Relaxed structures: In3GaAl2Sb6

One point defect at a time was put into In3GaAl2Sb6: Sb vacancy (site 2 of 6); Sb vacancy (site 6 of 6). The perfect cell has 36 atoms. Its lattice was held, and the atoms relaxed.

A neutral Sb vacancy (site 2 of 6) in In3GaAl2Sb6 (Cm), 36-atom cell, relaxed in PBEsol (VASP):
35
Lattice="7.431 -6.7266 -0.002 -7.431 -6.7266 0.002 5.3909 0 -11.445" pbc="T T T"
Al 5.335 -8.934 -11.396
Al 5.335 -4.52 -11.396
Sb 10.35 -6.727 -10.996
Sb 2.746 -8.532 -10.715
Sb 2.746 -4.921 -10.715
In 2.135 -11.098 -9.603
In 2.135 -2.355 -9.603
Sb 6.783 -8.933 -9.064
In -0.84 -6.727 -9.089
Sb 6.783 -4.52 -9.064
Sb 3.35 -6.727 -7.66
Ga 6.016 -6.727 -7.659
Ga -1.147 -8.992 -7.642
Ga -1.147 -4.461 -7.642
Sb 3.646 -11.191 -7.213
Sb 3.646 -2.263 -7.213
In 2.826 -8.837 -5.807
In -4.704 -6.727 -5.783
In 2.826 -4.616 -5.807
Sb 7.373 -6.727 -5.299
Sb 0.045 -8.966 -5.236
Sb 0.045 -4.487 -5.236
Al -0.566 -11.206 -3.841
Al -0.626 -6.727 -3.828
Al -0.566 -2.247 -3.841
Sb 4.244 -8.993 -3.358
Sb -3.264 -6.727 -3.353
Sb 4.244 -4.46 -3.358
In 3.424 -6.727 -1.923
In -3.944 -8.964 -1.769
In -3.944 -4.489 -1.769
Sb 0.661 -11.141 -1.428
Sb 0.646 -6.727 -1.408
Sb 0.661 -2.312 -1.428
Al -7.292 -6.727 -0.134

A neutral Sb vacancy (site 6 of 6) in In3GaAl2Sb6 (Cm), 36-atom cell, relaxed in PBEsol (VASP):
35
Lattice="7.431 -6.7266 -0.002 -7.431 -6.7266 0.002 5.3909 0 -11.445" pbc="T T T"
Al 5.591 -9.041 -11.434
Al 5.591 -4.412 -11.434
Sb 2.94 -8.981 -11.028
Sb 2.94 -4.473 -11.028
In 9.582 -8.834 -9.625
In 2.042 -6.727 -9.58
In 9.582 -4.62 -9.625
Sb -0.74 -6.727 -9.074
Sb 6.805 -8.97 -9.021
Sb 6.805 -4.483 -9.021
Ga -1.247 -8.972 -7.636
Ga 6.122 -6.727 -7.639
Ga -1.247 -4.481 -7.636
Sb 3.578 -11.184 -7.179
Sb 3.501 -6.727 -7.168
Sb 3.578 -2.269 -7.179
In -4.678 -6.727 -5.746
In 2.812 -8.967 -5.593
In 2.812 -4.486 -5.593
Sb -0.016 -9.03 -5.248
Sb 7.398 -6.727 -5.246
Sb -0.016 -4.424 -5.248
Al -0.523 -6.727 -3.932
Al 6.687 -8.933 -3.791
Al 6.687 -4.521 -3.791
Sb -3.139 -6.727 -3.374
Sb 4.102 -8.536 -3.095
Sb 4.102 -4.917 -3.095
In 3.498 -11.1 -1.993
In 3.498 -2.353 -1.993
Sb 0.714 -11.263 -1.461
Sb 0.714 -2.19 -1.461
In 0.54 -6.727 -1.431
Sb 4.674 -6.727 -0.037
Al 7.368 -6.727 -0.022
